Co4AgAuZn2 (P2/m)

Co4AgAuZn2 was modelled from Co2AuZn (P-1; itself made from NiZn by substitution) by making a 1 + 1 superlattice of Au and Ag (100) planes ({0001} on the underlying hexagonal axes).

How was it computed?
We optimised the atoms and lattice with plane-wave LDA in VASP, keeping the symmetry. We then ran SCAN (VASP) on the result. For comparison we relaxed it with the machine-learned potential PET-OMat-S.

Computing times, on virtual CPUs of a shared server
Method | k-points | One run
LDA (VASP) | 13×8×4 | 2.3 min on 8 CPUs
SCAN (VASP) | 13×8×4 | 42 min on 16 CPUs
PET-OMat-S | n/a | under 1 s on 1 CPU
One run is the wall time to compute the 8-atom cell from scratch, at fixed geometry with those k-points, plus any analysis of its bands, orbitals and charges, which differs between methods.

Bulk Co4AgAuZn2 (1 + 1 superlattice) was computed with parallel spins. At its relaxed geometry under LDA, one antiparallel start ends about 80 meV per magnetic atom higher, and no other order was tried. The k-mesh alone can make changes of about 3% in the density of states, so its trend here is hardly resolved.

Where are the atoms?
The crystal is monoclinic (P2/m). Its primitive cell in extended XYZ format, in Å:
8
Lattice="2.6427 0 0 0 4.4159 0.0158 0 1.6914 8.4496" pbc="T T T"
Co 0.661 4.246 4.197
Co 1.982 5.081 8.429
Co 0.661 1.015 0.043
Co 1.982 1.872 4.261
Zn 1.982 0.423 2.112
Zn 0.661 1.269 6.337
Ag 0.661 2.631 2.12
Au 1.982 3.477 6.345

What does the calculation predict?
Method | Formation energy (eV/atom) | Spin moment per atom (μB) | Volume per atom (Å³) | Bulk modulus (GPa)
LDA | 0.189 | 0.66 | 12.32 | n/a
PET-OMat-S | 0.178 | n/a | 13.47 | 137
SCAN | n/a | 0.88 | n/a | n/a

It has no band gap in LDA, and the states at the Fermi level are mainly Co d.

What is known of its stability?
At 0 K, PET-OMat-S finds no imaginary vibration in a supercell of 64 atoms. In LDA it is unstable against its elements.